Monoclinic Mg2Pd5Ag3Au2 from first principles

This crystal was modelled from Mg2Pd5Au5 (C2/m) by replacing 60% of the Au by Ag in an ordered pattern.

r2SCAN: meta-GGA DFT (VASP), gave the structure
PBEsol: plane-wave DFT (VASP), relaxed for itself
SevenNet-l3i5: machine-learned potential, relaxed for itself

Computing times, on virtual CPUs of a shared Intel Xeon server
Method | k-points | One run
r2SCAN (VASP) | 9×9×4 | not given
r2SCAN (GPAW) | 9×9×4 | 27 min on 8 CPUs
PBEsol (VASP) | 9×9×4 | not given
MS-PBEl (VASP) | 9×9×4 | not given
SevenNet-l3i5 | n/a | under 1 s on 1 CPU
One run is the wall time to compute the 12-atom cell from scratch, at fixed geometry with those k-points, plus any analysis of its bands, orbitals and charges, which differs between methods.

The density of states is a broadened average over interpolated bands, and can be 20% or more from the value at the Fermi level itself.

Formation energy (eV/atom): r2SCAN gives −0.339, PBEsol gives −0.329, SevenNet-l3i5 gives −0.330
Volume per atom (Å³): r2SCAN gives 16.12, PBEsol gives 15.68, SevenNet-l3i5 gives 16.71
Bulk modulus (GPa): SevenNet-l3i5 gives 115
Density of states within 0.4 eV of E_F (states/eV per atom): r2SCAN gives 0.34, PBEsol gives 0.37

It has no band gap in r2SCAN.

At 0 K, SevenNet-l3i5 finds no imaginary vibration in a supercell of 48 atoms. Its r2SCAN energy of mixing from Mg2Pd5Au5 and Mg2Pd5Ag5 in the C2/m structure is −17 meV/atom.

data_Mg2Pd5Ag3Au2
_symmetry_space_group_name_H-M 'Cm'
_symmetry_Int_Tables_number 8
_cell_length_a 12.002
_cell_length_b 4.052
_cell_length_c 8.892
_cell_angle_alpha 90
_cell_angle_beta 116.56
_cell_angle_gamma 90
loop_
_atom_site_label
_atom_site_fract_x
_atom_site_fract_y
_atom_site_fract_z
Mg1 0.0846 0 0.7444
Mg2 0.9143 0 0.257
Pd1 0.0007 0 0.0007
Pd2 0.1649 0 0.497
Pd3 0.8347 0 0.5036
Pd4 0.2539 0 0.252
Pd5 0.7462 0 0.7479
Au1 0.4997 0 0.4991
Ag1 0.3354 0 0.0001
Au2 0.6662 0 0.9985
Ag2 0.4123 0 0.7481
Ag3 0.5871 0 0.2514